Relaxed structures: PtPdCu6

One point defect at a time was put into PtPdCu6: Cu vacancy (next to 8 Cu, 2 Pd and 2 Pt); Pt vacancy; Pd-on-Pt antisite. The perfect cell has 32 atoms. Its lattice was held, and the atoms relaxed.

A neutral Cu vacancy (next to 8 Cu, 2 Pd and 2 Pt) in PtPdCu6 (P4/mmm), 32-atom cell, relaxed in r2SCAN:
{"group": "Imm2", "cell": {"a": 7.361, "b": 7.361, "c": 14.701}, "sites": [["Cu", "2a", 0, 0, 0.1252], ["Cu", "2a", 0, 0, 0.6247], ["Cu", "2a", 0, 0, 0.8751], ["Cu", "2b", 0, 0.5, 0.1224], ["Cu", "2b", 0, 0.5, 0.3745], ["Cu", "2b", 0, 0.5, 0.6282], ["Cu", "2b", 0, 0.5, 0.875], ["Cu", "4d", 0, 0.2494, 0.4998], ["Cu", "4d", 0, 0.2506, 0.9988], ["Cu", "4d", 0, 0.2518, 0.7513], ["Cu", "4d", 0, 0.2525, 0.2491], ["Cu", "8e", 0.2479, 0.2499, 0.3749], ["Cu", "8e", 0.2497, 0.2503, 0.6253], ["Pd", "4c", 0.2433, 0, 0.2529], ["Pd", "4c", 0.2495, 0, 0.7498], ["Pt", "4c", 0.2453, 0, 0.4976], ["Pt", "4c", 0.2489, 0.5, 0.5003]]}

A neutral Cu vacancy (next to 8 Cu, 2 Pd and 2 Pt) in PtPdCu6 (P4/mmm), 32-atom cell, relaxed in PBEsol:
{"group": "Imm2", "cell": {"a": 7.325, "b": 7.325, "c": 14.634}, "sites": [["Cu", "2a", 0, 0, 0.1253], ["Cu", "2a", 0, 0, 0.6248], ["Cu", "2a", 0, 0, 0.875], ["Cu", "2b", 0, 0.5, 0.1225], ["Cu", "2b", 0, 0.5, 0.3745], ["Cu", "2b", 0, 0.5, 0.6282], ["Cu", "2b", 0, 0.5, 0.8749], ["Cu", "4d", 0, 0.2496, 0.4998], ["Cu", "4d", 0, 0.2508, 0.9988], ["Cu", "4d", 0, 0.2519, 0.7513], ["Cu", "4d", 0, 0.2522, 0.2493], ["Cu", "8e", 0.2476, 0.2499, 0.3748], ["Cu", "8e", 0.2498, 0.2503, 0.6253], ["Pd", "4c", 0.2434, 0, 0.253], ["Pd", "4c", 0.2496, 0, 0.7497], ["Pt", "4c", 0.245, 0, 0.4975], ["Pt", "4c", 0.249, 0.5, 0.5003]]}

A neutral Pt vacancy in PtPdCu6 (P4/mmm), 32-atom cell, relaxed in r2SCAN:
{"group": "I4/mmm", "cell": {"a": 7.361, "c": 14.701}, "sites": [["Cu", "8f", 0.25, 0.25, 0.25], ["Cu", "8h", 0.2457, 0.2457, 0], ["Cu", "16n", 0, 0.2451, 0.1225], ["Cu", "16n", 0, 0.2507, 0.3751], ["Pd", "4d", 0, 0.5, 0.25], ["Pd", "4e", 0, 0, 0.2491], ["Pt", "2b", 0, 0, 0.5], ["Pt", "4c", 0, 0.5, 0]]}

A neutral Pt vacancy in PtPdCu6 (P4/mmm), 32-atom cell, relaxed in PBEsol:
{"group": "I4/mmm", "cell": {"a": 7.325, "c": 14.634}, "sites": [["Cu", "8f", 0.25, 0.25, 0.25], ["Cu", "8h", 0.2456, 0.2456, 0], ["Cu", "16n", 0, 0.2451, 0.1226], ["Cu", "16n", 0, 0.2508, 0.3751], ["Pd", "4d", 0, 0.5, 0.25], ["Pd", "4e", 0, 0, 0.2492], ["Pt", "2b", 0, 0, 0.5], ["Pt", "4c", 0, 0.5, 0]]}

A neutral Pd-on-Pt antisite in PtPdCu6 (P4/mmm), 32-atom cell, relaxed in r2SCAN:
{"group": "I4/mmm", "cell": {"a": 7.361, "c": 14.701}, "sites": [["Cu", "8f", 0.25, 0.25, 0.25], ["Cu", "8h", 0.2499, 0.2499, 0], ["Cu", "16n", 0, 0.2499, 0.3747], ["Cu", "16n", 0, 0.25, 0.1251], ["Pd", "2a", 0, 0, 0], ["Pd", "4d", 0, 0.5, 0.25], ["Pd", "4e", 0, 0, 0.2495], ["Pt", "2b", 0, 0, 0.5], ["Pt", "4c", 0, 0.5, 0]]}

A neutral Pd-on-Pt antisite in PtPdCu6 (P4/mmm), 32-atom cell, relaxed in PBEsol:
{"group": "I4/mmm", "cell": {"a": 7.325, "c": 14.634}, "sites": [["Cu", "8f", 0.25, 0.25, 0.25], ["Cu", "8h", 0.2499, 0.2499, 0], ["Cu", "16n", 0, 0.25, 0.3747], ["Cu", "16n", 0, 0.25, 0.1251], ["Pd", "2a", 0, 0, 0], ["Pd", "4d", 0, 0.5, 0.25], ["Pd", "4e", 0, 0, 0.2495], ["Pt", "2b", 0, 0, 0.5], ["Pt", "4c", 0, 0.5, 0]]}
